Relaxed structures from a DFT study of O on N's site in Si3N4 (P63/m)

They can include metastable forms and reference structures, such as a clean host or a free molecule. Learned potentials proposed many of the starting structures, and made any amorphous part.

A periodic cell (N47OSi36, net moment 1 μB), relaxed in DD-RSH-CAM:
84
Lattice="3.8028 -6.5866 5.8122 -7.6055 0 5.8122 -3.8028 -6.5866 -5.8122" pbc="T T T"
N -2.787 -8.762 -2.175
N -6.257 -6.397 -2.154
N -2.399 -4.605 -2.196
N -1.012 -11.134 -0.734
Si -3.591 -9.249 -0.719
N -5.177 -8.543 -0.717
N -9 -6.796 -0.731
N -1.422 -6.782 -0.73
Si -6.204 -5.426 -0.722
Si -1.585 -5.057 -0.733
N -4.792 -4.424 -0.744
N -1.391 -1.955 -0.736
Si -0.205 -11.654 0.725
N -7.607 -8.773 0.737
N -2.763 -8.755 0.73
O 0.028 -8.548 0.728
Si -6.019 -8.094 0.733
Si -8.99 -7.735 0.728
Si -1.376 -7.713 0.728
N -6.187 -6.369 0.732
N -2.414 -4.602 0.721
Si -4.001 -3.909 0.712
N -3.808 -2.191 0.713
Si -2.22 -1.512 0.723
Si -2.488 -12.034 2.215
Si -5.408 -11.647 2.184
N -1.008 -11.14 2.188
N -3.822 -10.96 2.187
Si -3.595 -9.246 2.179
N -5.183 -8.544 2.184
N -8.993 -6.8 2.193
N -1.431 -6.781 2.183
Si -6.201 -5.422 2.182
Si 1.387 -5.409 2.178
Si -9.137 -5.07 2.188
Si -1.589 -5.057 2.178
N -7.573 -4.374 2.184
N -4.802 -4.407 2.172
N -0.001 -4.376 2.18
Si -7.404 -2.654 2.175
Si 0.204 -2.661 2.179
N -1.382 -1.95 2.18
Si -0.2 -10.529 3.585
N -2.796 -8.752 3.634
N -0.023 -8.806 3.587
Si -6.024 -8.098 3.64
Si 1.561 -8.115 3.617
Si -8.986 -7.748 3.643
Si -1.386 -7.742 3.625
N -6.189 -6.368 3.637
N 1.338 -6.398 3.604
N -2.425 -4.609 3.632
Si -4.005 -3.905 3.628
N -6.602 -2.153 3.628
N -3.807 -2.195 3.625
Si -2.221 -1.522 3.642
Si -5.184 -1.153 3.629
N -6.211 -11.2 3.651
Si -7.806 -10.516 3.684
N -7.61 -8.793 3.683
Si -5.337 -11.655 5.081
N -3.771 -10.961 5.088
Si -3.603 -9.244 5.088
N -5.196 -8.549 5.096
N -1.41 -6.789 5.08
Si 1.313 -5.451 5.052
Si -6.214 -5.402 5.082
Si -1.606 -5.063 5.086
N -7.604 -4.374 5.08
N -4.813 -4.386 5.083
N -0.02 -4.375 5.084
Si -7.404 -2.655 5.084
N -6.147 -11.201 6.541
N -2.795 -8.739 6.536
Si -6.022 -8.056 6.537
Si -1.383 -7.734 6.536
N 1.337 -6.37 6.54
N -6.149 -6.331 6.533
N -2.436 -4.617 6.542
N -6.587 -2.174 6.539
Si -4.016 -3.901 6.552
N -5.199 -8.551 7.979
N -1.408 -6.785 7.99
N -4.808 -4.4 8.018

A periodic cell (N47OSi36, charge -1), relaxed in DD-RSH-CAM:
84
Lattice="3.8028 -6.5866 5.8122 -7.6055 0 5.8122 -3.8028 -6.5866 -5.8122" pbc="T T T"
N -2.793 -8.748 -2.178
N -6.271 -6.395 -2.157
N -2.393 -4.599 -2.204
N -4.785 -4.429 -0.753
N -1.004 -11.159 -0.715
Si -3.593 -9.246 -0.722
N -5.182 -8.538 -0.72
N -8.975 -6.788 -0.732
N -1.423 -6.778 -0.732
Si -6.201 -5.422 -0.73
Si -1.587 -5.051 -0.743
N -1.4 -1.959 -0.735
Si -0.132 -11.987 0.727
N -7.614 -8.764 0.737
N -2.772 -8.74 0.728
O 0.028 -8.528 0.729
Si -6.025 -8.089 0.732
Si -9.007 -7.719 0.73
Si -1.377 -7.709 0.726
N -6.182 -6.363 0.731
N -2.412 -4.603 0.717
Si -3.999 -3.907 0.7
N -3.806 -2.192 0.711
Si -2.219 -1.486 0.722
Si -2.474 -12.021 2.202
Si -5.41 -11.64 2.192
N -1.002 -11.163 2.171
N -3.825 -10.953 2.19
Si -3.596 -9.245 2.177
N -5.186 -8.54 2.184
N -8.962 -6.793 2.198
N -1.436 -6.776 2.182
Si -6.199 -5.418 2.182
Si 1.39 -5.406 2.187
Si -9.136 -5.054 2.168
Si -1.588 -5.051 2.177
N -7.561 -4.365 2.193
N -4.796 -4.408 2.166
N -0.001 -4.372 2.181
Si 0.202 -2.653 2.176
Si -7.402 -2.647 2.177
N -1.392 -1.957 2.178
Si -0.211 -10.546 3.545
N -0.028 -8.81 3.582
N -2.802 -8.741 3.632
Si -6.029 -8.101 3.642
Si 1.552 -8.113 3.619
Si -8.98 -7.746 3.64
Si -1.385 -7.742 3.623
N -6.186 -6.366 3.638
N 1.315 -6.399 3.607
N -2.427 -4.606 3.631
Si -4.007 -3.903 3.626
N -3.81 -2.195 3.622
N -6.601 -2.147 3.633
Si -2.225 -1.513 3.637
Si -5.183 -1.144 3.635
N -6.204 -11.192 3.659
Si -7.817 -10.535 3.727
N -7.612 -8.799 3.691
Si -5.336 -11.637 5.103
N -3.76 -10.952 5.082
Si -3.598 -9.238 5.09
N -5.19 -8.537 5.096
N -1.425 -6.786 5.075
Si -6.213 -5.398 5.085
Si 1.328 -5.437 5.061
Si -1.605 -5.058 5.089
N -7.604 -4.37 5.079
N -4.809 -4.386 5.083
N -0.024 -4.368 5.078
Si -7.408 -2.648 5.088
N -6.128 -11.163 6.543
N -2.79 -8.731 6.539
Si -6.022 -8.058 6.539
Si -1.372 -7.725 6.536
N 1.228 -6.373 6.538
N -6.146 -6.325 6.536
N -2.439 -4.61 6.545
N -6.567 -2.212 6.539
Si -4.021 -3.892 6.562
N -5.194 -8.537 7.984
N -1.425 -6.782 7.995
N -4.802 -4.402 8.028

A periodic cell (N47OSi36, atomic moments summing to 0.5 μB), relaxed in r2SCAN:
84
Lattice="3.8028 -6.5866 5.8122 -7.6055 0 5.8122 -3.8028 -6.5866 -5.8122" pbc="T T T"
N -2.788 -8.778 -2.161
N -6.172 -6.385 -2.182
N -2.412 -4.547 -2.204
Si -1.4 -7.737 -2.126
Si -1.572 -4.994 -0.759
N -1.014 -10.986 -0.719
Si -3.615 -9.312 -0.731
N -5.184 -8.572 -0.729
N -8.999 -6.804 -0.729
N -1.527 -6.727 -0.73
Si -6.208 -5.436 -0.729
N -4.804 -4.409 -0.735
N -1.37 -1.972 -0.733
Si -0.181 -10.514 0.724
O 0.163 -8.907 0.727
N -7.6 -8.785 0.738
N -2.812 -8.839 0.73
Si -6.006 -8.112 0.73
Si -8.975 -7.738 0.739
Si -2.395 -7.161 0.727
N -6.194 -6.386 0.726
N -2.384 -4.549 0.727
Si -4.006 -3.906 0.722
N -3.798 -2.192 0.71
Si -2.203 -1.524 0.723
Si -2.404 -12.027 2.176
Si -5.403 -11.674 2.182
N -3.806 -11.018 2.186
N -1.012 -10.985 2.168
Si -3.616 -9.316 2.188
N -5.189 -8.578 2.191
N -9.014 -6.803 2.208
N -1.534 -6.729 2.187
Si -6.214 -5.436 2.178
Si 1.39 -5.438 2.177
Si -9.187 -5.076 2.179
Si -1.571 -4.997 2.212
N -7.594 -4.398 2.177
N -4.805 -4.418 2.177
N 0.025 -4.378 2.187
Si -7.388 -2.681 2.178
Si 0.227 -2.661 2.183
N -1.368 -1.977 2.177
N -6.229 -11.207 3.637
Si -7.812 -10.491 3.641
Si -0.209 -10.472 3.617
N -2.787 -8.791 3.619
N -0.009 -8.754 3.587
Si -6.017 -8.108 3.641
Si 1.595 -8.104 3.624
Si -1.41 -7.736 3.582
N -6.195 -6.383 3.634
N 1.419 -6.38 3.632
Si -4.014 -3.904 3.638
N -6.578 -2.178 3.629
N -3.8 -2.193 3.624
Si -2.206 -1.525 3.63
Si -5.179 -1.159 3.628
N -7.613 -8.771 3.682
N -2.415 -4.559 3.656
Si -5.383 -11.671 5.084
N -3.793 -10.989 5.082
Si -3.586 -9.272 5.081
N -5.164 -8.556 5.083
N -1.437 -6.808 5.064
Si -6.217 -5.441 5.091
Si 1.396 -5.437 5.087
Si -1.6 -5.083 5.091
N -7.579 -4.378 5.082
N -4.814 -4.419 5.092
N -0.003 -4.428 5.087
Si -7.381 -2.662 5.083
N -6.224 -11.262 6.535
N -2.776 -8.78 6.534
Si -5.998 -8.121 6.537
Si -1.385 -7.748 6.524
N -6.21 -6.402 6.54
N 1.429 -6.387 6.536
N -2.427 -4.626 6.544
Si -4.007 -3.913 6.545
N -6.58 -2.163 6.54
N -5.16 -8.546 7.99
N -1.416 -6.805 7.984
N -4.814 -4.412 7.997
